Relaxed structures: CdIn2O4

One point defect at a time was put into CdIn2O4: Cd vacancy; H interstitial. The perfect cell has 28 atoms. Its lattice was held, and the atoms relaxed.

A neutral Cd vacancy in CdIn2O4 (Fd-3m), 28-atom cell, spin-polarized, relaxed in r2SCAN (VASP):
{"group": "P-4m2", "cell": {"a": 6.523, "c": 9.225}, "sites": [["Cd", "1a", 0, 0, 0], ["Cd", "2g", 0, 0.5, 0.7473], ["In", "4j", 0, 0.2433, 0.3736], ["In", "4k", 0.2484, 0.5, 0.1229], ["O", "4j", 0, 0.2224, 0.6121], ["O", "4j", 0, 0.2756, 0.1355], ["O", "4k", 0.2043, 0.5, 0.3595], ["O", "4k", 0.2778, 0.5, 0.8864]]}

A neutral H interstitial in CdIn2O4 (Fd-3m), 28-atom cell, relaxed in r2SCAN (VASP):
29
Lattice="0 4.6127 -4.6127 0 4.6127 4.6127 9.2254 0 0" pbc="T T T"
O 1.098 3.594 -3.533
O 8.2 5.6 -3.53
In 1.141 5.788 -3.404
In 8.203 3.431 -3.347
O 3.301 5.936 -3.248
Cd 6.948 6.861 -2.274
Cd 2.318 2.302 -2.239
O 5.868 1.335 -1.26
O 7.907 3.332 -1.225
O 1.264 5.891 -1.22
O 3.305 7.953 -1.231
In 8.064 1.124 -1.085
In 3.451 5.778 -1.084
In 1.128 8.069 -1.11
O 1.02 1.03 -0.977
In 5.77 3.46 -1.002
O 3.608 3.584 -0.983
O 5.65 5.613 -0.978
O 8.158 8.167 -0.935
Cd 4.391 0.202 -0.078
Cd 9.207 4.63 0.046
H 6.176 7.86 0.006
O 5.901 7.953 0.943
O 5.622 3.543 1.142
O 3.597 5.651 1.093
In 3.415 3.486 1.212
In 5.77 5.695 1.221
O 1.239 3.353 1.323
O 7.935 5.891 1.351

A neutral H interstitial in CdIn2O4 (Fd-3m), 28-atom cell, relaxed in PBEsol (VASP):
29
Lattice="0 4.6043 -4.6043 0 4.6043 4.6043 9.2086 0 0" pbc="T T T"
O 1.104 3.583 -3.521
O 8.181 5.588 -3.513
In 1.14 5.778 -3.403
In 8.199 3.423 -3.314
O 3.298 5.924 -3.253
Cd 6.926 6.849 -2.275
Cd 2.312 2.289 -2.227
O 5.845 1.33 -1.26
O 7.895 3.322 -1.199
O 1.255 5.875 -1.218
O 3.291 7.94 -1.23
In 8.037 1.113 -1.075
In 3.441 5.766 -1.088
In 1.116 8.05 -1.106
O 1.009 1.025 -0.979
In 5.757 3.45 -0.989
O 3.594 3.574 -0.985
O 5.636 5.599 -0.991
O 8.12 8.141 -0.919
Cd 4.386 0.184 -0.074
H 6.26 7.877 -0.021
Cd 9.189 4.626 0.052
O 5.897 7.944 0.907
O 5.612 3.545 1.148
O 3.584 5.648 1.088
In 3.406 3.485 1.21
In 5.756 5.704 1.206
O 1.229 3.35 1.319
O 7.922 5.878 1.354

A neutral H interstitial in CdIn2O4 (Fd-3m), 28-atom cell, relaxed in LDA (CP2K):
29
Lattice="0 4.576 -4.576 0 4.576 4.576 9.152 0 0" pbc="T T T"
O 1.109 3.56 -3.502
O 8.134 5.544 -3.48
In 1.137 5.743 -3.391
In 8.167 3.395 -3.263
O 3.28 5.893 -3.239
Cd 6.876 6.809 -2.274
Cd 2.298 2.264 -2.207
O 5.8 1.32 -1.259
O 7.847 3.289 -1.168
O 1.244 5.835 -1.217
O 3.262 7.89 -1.227
In 7.971 1.092 -1.056
In 3.416 5.731 -1.086
In 1.096 7.992 -1.101
O 0.992 1.008 -0.978
In 5.717 3.43 -1.002
O 3.566 3.554 -0.982
O 5.597 5.565 -0.996
O 8.048 8.08 -0.892
Cd 4.355 0.175 -0.077
H 6.284 7.872 -0.009
Cd 9.131 4.603 0.056
O 5.871 7.902 0.902
O 5.576 3.532 1.128
O 3.563 5.619 1.076
In 3.386 3.47 1.201
In 5.723 5.682 1.185
O 1.221 3.329 1.311
O 7.874 5.839 1.356
